Relaxed structures: V3Ge

In V3Ge, one V atom in 24 was replaced by Cr or Pb. All runs used one cell of 32 atoms, in which the atoms and the lattice relaxed.

Cr substituting for V in V3Ge (Pm-3n), 1 in 24, relaxed in r2SCAN:
{"group": "I-4m2", "cell": {"a": 9.446, "c": 9.471}, "sites": [["Cr", "2d", 0, 0.5, 0.75], ["Ge", "8i", 0, 0.2506, 0.3752], ["Ge", "8i", 0, 0.2509, 0.8749], ["V", "2a", 0, 0, 0], ["V", "2b", 0, 0, 0.5], ["V", "2c", 0, 0.5, 0.25], ["V", "4e", 0, 0, 0.2498], ["V", "4f", 0, 0.5, 0.5042], ["V", "16j", 0.1244, 0.2505, 0.6256], ["V", "16j", 0.1249, 0.2502, 0.1248]]}

Cr substituting for V in V3Ge (Pm-3n), 1 in 24, relaxed in PBEsol:
{"group": "I-4m2", "cell": {"a": 9.374, "c": 9.429}, "sites": [["Cr", "2d", 0, 0.5, 0.75], ["Ge", "8i", 0, 0.2506, 0.3752], ["Ge", "8i", 0, 0.2509, 0.8748], ["V", "2a", 0, 0, 0], ["V", "2b", 0, 0, 0.5], ["V", "2c", 0, 0.5, 0.25], ["V", "4e", 0, 0, 0.2497], ["V", "4f", 0, 0.5, 0.5039], ["V", "16j", 0.1238, 0.2504, 0.6256], ["V", "16j", 0.1243, 0.2502, 0.1247]]}

Cr substituting for V in V3Ge (Pm-3n), 1 in 24, relaxed in r2SCAN+SOC:
{"group": "I-4m2", "cell": {"a": 9.44, "c": 9.478}, "sites": [["Cr", "2d", 0, 0.5, 0.75], ["Ge", "8i", 0, 0.2507, 0.3752], ["Ge", "8i", 0, 0.2509, 0.8748], ["V", "2a", 0, 0, 0], ["V", "2b", 0, 0, 0.5], ["V", "2c", 0, 0.5, 0.25], ["V", "4e", 0, 0, 0.25], ["V", "4f", 0, 0.5, 0.5042], ["V", "16j", 0.1242, 0.2505, 0.6256], ["V", "16j", 0.1246, 0.2502, 0.1247]]}

Cr substituting for V in V3Ge (Pm-3n), 1 in 24, relaxed in HSE06:
{"group": "I-4m2", "cell": {"a": 9.415, "c": 9.426}, "sites": [["Cr", "2d", 0, 0.5, 0.75], ["Ge", "8i", 0, 0.2505, 0.8748], ["Ge", "8i", 0, 0.2508, 0.3754], ["V", "2a", 0, 0, 0], ["V", "2b", 0, 0, 0.5], ["V", "2c", 0, 0.5, 0.25], ["V", "4e", 0, 0, 0.2507], ["V", "4f", 0, 0.5, 0.5049], ["V", "16j", 0.125, 0.2505, 0.625], ["V", "16j", 0.125, 0.25, 0.1253]]}

Pb substituting for V in V3Ge (Pm-3n), 1 in 24, relaxed in r2SCAN:
{"group": "I-4m2", "cell": {"a": 9.578, "c": 9.516}, "sites": [["Ge", "8i", 0, 0.2337, 0.8824], ["Ge", "8i", 0, 0.2462, 0.3737], ["Pb", "2d", 0, 0.5, 0.75], ["V", "2a", 0, 0, 0], ["V", "2b", 0, 0, 0.5], ["V", "2c", 0, 0.5, 0.25], ["V", "4e", 0, 0, 0.252], ["V", "4f", 0, 0.5, 0.023], ["V", "16j", 0.1265, 0.2457, 0.6212], ["V", "16j", 0.1268, 0.2509, 0.1247]]}

Pb substituting for V in V3Ge (Pm-3n), 1 in 24, relaxed in PBEsol:
{"group": "I-4m2", "cell": {"a": 9.516, "c": 9.463}, "sites": [["Ge", "8i", 0, 0.234, 0.8827], ["Ge", "8i", 0, 0.246, 0.3739], ["Pb", "2d", 0, 0.5, 0.75], ["V", "2a", 0, 0, 0], ["V", "2b", 0, 0, 0.5], ["V", "2c", 0, 0.5, 0.25], ["V", "4e", 0, 0, 0.2519], ["V", "4f", 0, 0.5, 0.0235], ["V", "16j", 0.1263, 0.2462, 0.6217], ["V", "16j", 0.1271, 0.2508, 0.1247]]}

Pb substituting for V in V3Ge (Pm-3n), 1 in 24, relaxed in r2SCAN+SOC:
{"group": "I-4m2", "cell": {"a": 9.578, "c": 9.513}, "sites": [["Ge", "8i", 0, 0.2335, 0.8825], ["Ge", "8i", 0, 0.2461, 0.3738], ["Pb", "2d", 0, 0.5, 0.75], ["V", "2a", 0, 0, 0], ["V", "2b", 0, 0, 0.5], ["V", "2c", 0, 0.5, 0.25], ["V", "4e", 0, 0, 0.2522], ["V", "4f", 0, 0.5, 0.0229], ["V", "16j", 0.1265, 0.2459, 0.6214], ["V", "16j", 0.1271, 0.251, 0.1247]]}

Pb substituting for V in V3Ge (Pm-3n), 1 in 24, relaxed in HSE06:
{"group": "I-4m2", "cell": {"a": 9.543, "c": 9.46}, "sites": [["Ge", "8i", 0, 0.2332, 0.8816], ["Ge", "8i", 0, 0.2455, 0.3737], ["Pb", "2d", 0, 0.5, 0.75], ["V", "2a", 0, 0, 0], ["V", "2b", 0, 0, 0.5], ["V", "2c", 0, 0.5, 0.25], ["V", "4e", 0, 0, 0.2519], ["V", "4f", 0, 0.5, 0.0242], ["V", "16j", 0.1265, 0.2515, 0.1242], ["V", "16j", 0.1267, 0.2451, 0.6213]]}
